Relaxed structures: InGa3AlAs5

In InGa3AlAs5, every As atom was replaced by N or P. Each began in the structure of InGa3AlAs5, and the atoms and the lattice relaxed within its symmetry.

InGa3AlN5 (R3m), relaxed in PBE (VASP):
{"group": "R3m", "cell": {"a": 3.261, "c": 40.259}, "sites": [["Al", "3a", 0, 0, 0.9968], ["Ga", "3a", 0, 0, 0.2016], ["Ga", "3a", 0, 0, 0.6], ["Ga", "3a", 0, 0, 0.8033], ["In", "3a", 0, 0, 0.3996], ["N", "3a", 0, 0, 0.0433], ["N", "3a", 0, 0, 0.2504], ["N", "3a", 0, 0, 0.454], ["N", "3a", 0, 0, 0.6491], ["N", "3a", 0, 0, 0.8521]]}

InGa3AlP5 (Cm), held on the lattice of InGa3AlAs5, relaxed in PBE (VASP):
{"group": "Cm", "cell": {"a": 7.143, "b": 4.125, "c": 17.037, "beta": 98.04}, "sites": [["Al", "2a", 0.0022, 0, 0.0066], ["Ga", "2a", 0.1977, 0, 0.5928], ["Ga", "2a", 0.299, 0.5, 0.3971], ["Ga", "2a", 0.4003, 0, 0.2013], ["In", "2a", 0.1003, 0.5, 0.8008], ["P", "2a", 0.0472, 0.5, 0.6414], ["P", "2a", 0.1485, 0, 0.4455], ["P", "2a", 0.2499, 0.5, 0.2499], ["P", "2a", 0.3512, 0, 0.0536], ["P", "2a", 0.4537, 0.5, 0.861]]}
